Relaxed structures: Ti3Te4

The outermost plane of Te on both faces of a (110) film of Ti3Te4 was replaced by S or Se. The film has 14 atoms in its cell. They relaxed, at the in-plane lattice that an earlier step gave it.

A (110) film of Ti3Te4, about 7 Å thick, relaxed in PBEsol:
14
Lattice="6.9611 0.0008 0 -3.4197 6.4659 0 0 0 19.1806" pbc="T T F"
Te -2.268 5.476 6.339
Te 2.082 2.718 7.002
Ti -0.029 4.304 7.379
Ti 0.102 1.032 7.832
Te 1.186 6.42 8.251
Ti 3.246 4.681 8.708
Te -1.386 3.043 9.215
Te 1.387 0.188 9.965
Ti 0.296 5.016 10.473
Te 2.356 3.277 10.93
Ti -0.101 2.199 11.349
Ti 3.571 5.394 11.801
Te 4.88 0.513 12.178
Te -1.151 4.22 12.842

A (110) film of Ti3Te4, about 7 Å thick, with S for the outermost Te, spin-polarized, relaxed in PBEsol:
14
Lattice="6.9611 0.0008 0 -3.4197 6.4659 0 0 0 19.5062" pbc="T T F"
S -2.3 5.536 6.863
Te 1.855 2.897 7.068
Ti -0.36 4.426 7.581
Ti 0.169 0.951 7.914
Te 1.245 6.315 8.409
Ti 3.456 4.69 8.877
Te -1.437 2.881 9.37
Te 1.438 0.349 10.137
Ti 0.086 5.007 10.63
Te 2.297 3.382 11.097
Ti -0.169 2.279 11.592
Ti 3.901 5.271 11.925
Te 5.107 0.335 12.438
S -1.119 4.161 12.643

A (110) film of Ti3Te4, about 7 Å thick, with Se for the outermost Te, spin-polarized, relaxed in PBEsol:
14
Lattice="6.9611 0.0008 0 -3.4197 6.4659 0 0 0 19.5062" pbc="T T F"
Se -2.327 5.514 6.69
Te 1.908 2.864 7.087
Ti -0.263 4.417 7.567
Ti 0.151 0.982 7.954
Te 1.221 6.377 8.409
Ti 3.345 4.69 8.88
Te -1.424 2.96 9.376
Te 1.424 0.27 10.13
Ti 0.196 5.008 10.626
Te 2.321 3.32 11.097
Ti -0.151 2.249 11.552
Ti 3.805 5.28 11.939
Te 5.054 0.367 12.419
Se -1.092 4.183 12.817
